Relaxed structures: Fe5GaAl2

One point defect at a time was put into Fe5GaAl2: Al vacancy; Fe vacancy (next to 8 Fe); Ga vacancy. The perfect cell has 32 atoms. Its lattice was held, and the atoms relaxed.

A neutral Al vacancy in Fe5GaAl2 (I4/mmm), 32-atom cell, spin-polarized, relaxed in PBEsol:
{"group": "Fmmm", "cell": {"a": 11.277, "b": 11.277, "c": 11.282}, "sites": [["Al", "4a", 0, 0, 0], ["Al", "8e", 0.25, 0.25, 0], ["Al", "8f", 0.25, 0.25, 0.25], ["Al", "8i", 0, 0, 0.2448], ["Fe", "8c", 0, 0.25, 0.25], ["Fe", "8g", 0.2448, 0, 0], ["Fe", "32p", 0.1189, 0.1171, 0.3837], ["Fe", "32p", 0.1263, 0.1252, 0.1254], ["Ga", "8d", 0.25, 0, 0.25], ["Ga", "8h", 0, 0.2452, 0]]}

A neutral Al vacancy in Fe5GaAl2 (I4/mmm), 32-atom cell, spin-polarized, relaxed in r2SCAN (doubtful):
{"group": "Fmmm", "cell": {"a": 10.772, "b": 12.221, "c": 12.221}, "sites": [["Al", "4b", 0, 0, 0.5], ["Al", "8c", 0, 0.25, 0.25], ["Al", "8f", 0.25, 0.25, 0.25], ["Al", "8g", 0.2462, 0, 0], ["Fe", "8e", 0.25, 0.25, 0], ["Fe", "8i", 0, 0, 0.2584], ["Fe", "32p", 0.1199, 0.1195, 0.1237], ["Fe", "32p", 0.1264, 0.1261, 0.3761], ["Ga", "8d", 0.25, 0, 0.25], ["Ga", "8h", 0, 0.2478, 0]]}

A neutral Fe vacancy (next to 8 Fe) in Fe5GaAl2 (I4/mmm), 32-atom cell, spin-polarized, relaxed in PBEsol:
{"group": "I4/mmm", "cell": {"a": 7.974, "c": 11.282}, "sites": [["Al", "8f", 0.25, 0.25, 0.25], ["Al", "8h", 0.2383, 0.2383, 0.5], ["Fe", "2b", 0, 0, 0.5], ["Fe", "4d", 0, 0.5, 0.25], ["Fe", "16n", 0, 0.2316, 0.1152], ["Fe", "16n", 0, 0.2553, 0.3721], ["Ga", "4c", 0, 0.5, 0], ["Ga", "4e", 0, 0, 0.2603]]}

A neutral Fe vacancy (next to 8 Fe) in Fe5GaAl2 (I4/mmm), 32-atom cell, spin-polarized, relaxed in r2SCAN (doubtful):
{"group": "I4/mmm", "cell": {"a": 8.641, "c": 10.772}, "sites": [["Al", "8f", 0.25, 0.25, 0.25], ["Al", "8h", 0.2454, 0.2454, 0.5], ["Fe", "2b", 0, 0, 0.5], ["Fe", "4d", 0, 0.5, 0.25], ["Fe", "16n", 0, 0.2345, 0.1204], ["Fe", "16n", 0, 0.252, 0.3754], ["Ga", "4c", 0, 0.5, 0], ["Ga", "4e", 0, 0, 0.2582]]}

A neutral Ga vacancy in Fe5GaAl2 (I4/mmm), 32-atom cell, spin-polarized, relaxed in PBEsol:
{"group": "I4/mmm", "cell": {"a": 7.974, "c": 11.282}, "sites": [["Al", "8f", 0.25, 0.25, 0.25], ["Al", "8h", 0.2445, 0.2445, 0], ["Fe", "4c", 0, 0.5, 0], ["Fe", "4e", 0, 0, 0.2474], ["Fe", "16n", 0, 0.2353, 0.3813], ["Fe", "16n", 0, 0.2502, 0.1265], ["Ga", "2a", 0, 0, 0], ["Ga", "4d", 0, 0.5, 0.25]]}

A neutral Ga vacancy in Fe5GaAl2 (I4/mmm), 32-atom cell, spin-polarized, relaxed in r2SCAN (doubtful):
{"group": "I4/mmm", "cell": {"a": 8.641, "c": 10.772}, "sites": [["Al", "8f", 0.25, 0.25, 0.25], ["Al", "8h", 0.25, 0.25, 0.5], ["Fe", "4c", 0, 0.5, 0], ["Fe", "4e", 0, 0, 0.2583], ["Fe", "16n", 0, 0.2315, 0.1226], ["Fe", "16n", 0, 0.2527, 0.3765], ["Ga", "2b", 0, 0, 0.5], ["Ga", "4d", 0, 0.5, 0.25]]}
